Relaxed structures: TeI

Sheets with different numbers of layers were taken from layered TeI, stacked as in the bulk. Each sheet stands free in vacuum, and its atoms and in-plane lattice relaxed.

TeI (C2/m), relaxed in LDA (SIESTA):
{"group": "C2/m", "cell": {"a": 15.038, "b": 4.186, "c": 11.399, "beta": 127.71}, "sites": [["I", "4i", 0.1133, 0, 0.9518], ["I", "4i", 0.146, 0.5, 0.6867], ["Te", "4i", 0.0816, 0, 0.3495], ["Te", "4i", 0.1975, 0.5, 0.309]]}

A sheet of TeI (C2/m), 1 layer, relaxed in r2SCAN+D3(BJ) (our DFT code):
8
Lattice="4.2018 0 0 -2.1009 9.4134 0 0 0 19.0742" pbc="T T F"
I 2.101 6.294 6.54
I 0 0.517 7.419
Te 0 3.184 8.193
Te 0 6.409 8.838
Te 2.101 3.004 10.236
Te 2.101 6.229 10.881
I 2.101 8.896 11.656
I 0 3.119 12.534

A sheet of TeI (C2/m), 1 layer, relaxed in rVV10 (our DFT code):
8
Lattice="4.2496 0 0 -2.1248 9.3475 0 0 0 19.0742" pbc="T T F"
I 2.125 6.184 6.436
I 0 0.393 7.393
Te 0 3.111 8.198
Te 0 6.388 8.788
Te 2.125 2.96 10.286
Te 2.125 6.236 10.876
I 2.125 8.955 11.681
I 0 3.163 12.638

A sheet of TeI (C2/m), 1 layer, relaxed in LDA (SIESTA):
8
Lattice="4.1527 0 0 -2.0764 8.8661 0 0 0 19.0742" pbc="T T F"
I 2.076 5.677 6.483
I 0 0.235 7.503
Te 0 2.971 8.219
Te 0 6.08 8.789
Te 2.076 2.786 10.285
Te 2.076 5.895 10.855
I 2.076 8.631 11.571
I 0 3.189 12.591

A sheet of TeI (C2/m), 2 layers, relaxed in r2SCAN+D3(BJ) (our DFT code):
16
Lattice="4.2056 0 0 -2.1028 9.4501 0 0 0 26.8422" pbc="T T F"
I 2.103 6.289 6.529
I 0 0.502 7.328
Te 0 3.167 8.117
Te 0 6.377 8.827
Te 2.103 2.951 10.145
Te 2.103 6.201 10.87
I 2.103 8.889 11.563
I 0 2.968 12.441
I 0 6.579 14.401
I 2.103 0.658 15.279
Te 2.103 3.346 15.972
Te 2.103 6.596 16.697
Te 0 3.17 18.015
Te 0 6.38 18.725
I 0 9.044 19.514
I 2.103 3.258 20.313

A sheet of TeI (C2/m), 2 layers, relaxed in rVV10 (our DFT code):
16
Lattice="4.2578 0 0 -2.1289 9.4491 0 0 0 26.8422" pbc="T T F"
I 2.129 6.273 6.462
I 0 0.417 7.332
Te 0 3.135 8.15
Te 0 6.413 8.815
Te 2.129 2.937 10.217
Te 2.129 6.272 10.901
I 2.129 9.018 11.604
I 0 2.968 12.584
I 0 6.578 14.258
I 2.129 0.528 15.238
Te 2.129 3.274 15.941
Te 2.129 6.609 16.625
Te 0 3.133 18.028
Te 0 6.411 18.692
I 0 9.129 19.51
I 2.129 3.273 20.38

A sheet of TeI (C2/m), 2 layers, relaxed in LDA (SIESTA):
16
Lattice="4.17 0 0 -2.085 8.9478 0 0 0 26.8422" pbc="T T F"
I 2.085 5.554 6.656
I 0 0.042 7.582
Te 0 2.776 8.301
Te 0 5.881 8.96
Te 2.085 2.544 10.348
Te 2.085 5.682 11.022
I 2.085 8.448 11.686
I 0 2.795 12.666
I 0 6.244 14.176
I 2.085 0.591 15.156
Te 2.085 3.357 15.821
Te 2.085 6.495 16.495
Te 0 3.158 17.882
Te 0 6.264 18.542
I 2.085 0.05 19.26
I 2.085 3.486 20.186
